Relaxed structures: Mg2Zn3Se5

In Mg2Zn3Se5, every Mg atom was replaced by Be, Ca or Cd. Each began in the structure of Mg2Zn3Se5, and the atoms and the lattice relaxed within its symmetry.

Mg2Zn3Se5 (R3m), relaxed in LDA (SIESTA):
{"group": "R3m", "cell": {"a": 4.053, "c": 50.059}, "sites": [["Mg", "3a", 0, 0, 0.2683], ["Mg", "3a", 0, 0, 0.5313], ["Se", "3a", 0, 0, 0.0821], ["Se", "3a", 0, 0, 0.2171], ["Se", "3a", 0, 0, 0.48], ["Se", "3a", 0, 0, 0.6844], ["Se", "3a", 0, 0, 0.9536], ["Zn", "3a", 0, 0, 0.0024], ["Zn", "3a", 0, 0, 0.1308], ["Zn", "3a", 0, 0, 0.7333]]}

Be2Zn3Se5 (R3m), relaxed in PBEsol (our DFT code):
{"group": "R3m", "cell": {"a": 3.838, "c": 47.431}, "sites": [["Be", "3a", 0, 0, 0.2639], ["Be", "3a", 0, 0, 0.536], ["Se", "3a", 0, 0, 0.0856], ["Se", "3a", 0, 0, 0.217], ["Se", "3a", 0, 0, 0.4892], ["Se", "3a", 0, 0, 0.6818], ["Se", "3a", 0, 0, 0.9446], ["Zn", "3a", 0, 0, 0.1365], ["Zn", "3a", 0, 0, 0.7329], ["Zn", "3a", 0, 0, 0.9958]]}

Ca2Zn3Se5 (R3m), unstable to distortion according to a learned potential, relaxed in PBEsol (our DFT code):
{"group": "R3m", "cell": {"a": 4.142, "c": 53.442}, "sites": [["Ca", "3a", 0, 0, 0.2706], ["Ca", "3a", 0, 0, 0.5268], ["Se", "3a", 0, 0, 0.0802], ["Se", "3a", 0, 0, 0.218], ["Se", "3a", 0, 0, 0.4735], ["Se", "3a", 0, 0, 0.6873], ["Se", "3a", 0, 0, 0.9614], ["Zn", "3a", 0, 0, 0.0069], ["Zn", "3a", 0, 0, 0.1257], ["Zn", "3a", 0, 0, 0.733]]}

Ca2Zn3Se5 (R3m), unstable to distortion according to a learned potential, relaxed in LDA (SIESTA):
{"group": "R3m", "cell": {"a": 4.127, "c": 53.251}, "sites": [["Ca", "3a", 0, 0, 0.2704], ["Ca", "3a", 0, 0, 0.5271], ["Se", "3a", 0, 0, 0.0802], ["Se", "3a", 0, 0, 0.218], ["Se", "3a", 0, 0, 0.4741], ["Se", "3a", 0, 0, 0.6871], ["Se", "3a", 0, 0, 0.9608], ["Zn", "3a", 0, 0, 0.0067], ["Zn", "3a", 0, 0, 0.1259], ["Zn", "3a", 0, 0, 0.733]]}

Cd2Zn3Se5 (R3m), held on the lattice of Mg2Zn3Se5, relaxed in r2SCAN (our DFT code):
{"group": "R3m", "cell": {"a": 4.076, "c": 50.267}, "sites": [["Cd", "3a", 0, 0, 0.4706], ["Cd", "3a", 0, 0, 0.7313], ["Se", "3a", 0, 0, 0.0439], ["Se", "3a", 0, 0, 0.3148], ["Se", "3a", 0, 0, 0.5223], ["Se", "3a", 0, 0, 0.7828], ["Se", "3a", 0, 0, 0.9184], ["Zn", "3a", 0, 0, 0.2665], ["Zn", "3a", 0, 0, 0.8702], ["Zn", "3a", 0, 0, 0.9959]]}

Cd2Zn3Se5 (R3m), held on the lattice of Mg2Zn3Se5, relaxed in PBEsol (our DFT code):
{"group": "R3m", "cell": {"a": 4.056, "c": 50.136}, "sites": [["Cd", "3a", 0, 0, 0.2686], ["Cd", "3a", 0, 0, 0.5295], ["Se", "3a", 0, 0, 0.0817], ["Se", "3a", 0, 0, 0.2172], ["Se", "3a", 0, 0, 0.4778], ["Se", "3a", 0, 0, 0.6852], ["Se", "3a", 0, 0, 0.956], ["Zn", "3a", 0, 0, 0.004], ["Zn", "3a", 0, 0, 0.1299], ["Zn", "3a", 0, 0, 0.7335]]}
